Relaxed structures: Al2PAs

In Al2PAs, every Al atom was replaced by Ga or In. Each began in the structure of Al2PAs, and the atoms and the lattice relaxed within its symmetry.

Ga2PAs (P-4m2), held on the lattice of Al2PAs, relaxed in PBE (VASP):
{"group": "P-4m2", "cell": {"a": 3.972, "c": 5.618}, "sites": [["As", "1d", 0, 0, 0.5], ["Ga", "2g", 0, 0.5, 0.2408], ["P", "1b", 0.5, 0.5, 0]]}
